Relaxed structures: B5N3PAs

In B5N3PAs, every B atom was replaced by Al or Ga. Each began in the structure of B5N3PAs, and the atoms and the lattice relaxed within its symmetry.

B5N3PAs (Imm2), relaxed in PBEsol (Quantum ESPRESSO):
{"group": "Imm2", "cell": {"a": 2.855, "b": 2.865, "c": 20.229}, "sites": [["As", "2b", 0, 0.5, 0.0402], ["B", "2a", 0, 0, 0.2233], ["B", "2a", 0, 0, 0.3907], ["B", "2a", 0, 0, 0.6051], ["B", "2a", 0, 0, 0.807], ["B", "2a", 0, 0, 0.9739], ["N", "2b", 0, 0.5, 0.2656], ["N", "2b", 0, 0.5, 0.4325], ["N", "2b", 0, 0.5, 0.849], ["P", "2b", 0, 0.5, 0.6627]]}

Al5N3PAs (Imm2), relaxed in PBEsol (Quantum ESPRESSO):
{"group": "Imm2", "cell": {"a": 3.479, "b": 3.481, "c": 23.25}, "sites": [["Al", "2a", 0, 0, 0.0332], ["Al", "2a", 0, 0, 0.1892], ["Al", "2a", 0, 0, 0.3965], ["Al", "2a", 0, 0, 0.6126], ["Al", "2a", 0, 0, 0.7686], ["As", "2b", 0, 0.5, 0.4645], ["N", "2b", 0, 0.5, 0.0742], ["N", "2b", 0, 0.5, 0.2275], ["N", "2b", 0, 0.5, 0.6508], ["P", "2b", 0, 0.5, 0.8328]]}

Ga5N3PAs (Imm2), relaxed in PBEsol (Quantum ESPRESSO):
{"group": "Imm2", "cell": {"a": 3.507, "b": 3.508, "c": 24.069}, "sites": [["As", "2a", 0, 0, 0.0389], ["Ga", "2b", 0, 0.5, 0.2248], ["Ga", "2b", 0, 0.5, 0.3897], ["Ga", "2b", 0, 0.5, 0.6037], ["Ga", "2b", 0, 0.5, 0.8083], ["Ga", "2b", 0, 0.5, 0.9734], ["N", "2a", 0, 0, 0.2676], ["N", "2a", 0, 0, 0.4306], ["N", "2a", 0, 0, 0.8491], ["P", "2a", 0, 0, 0.6639]]}
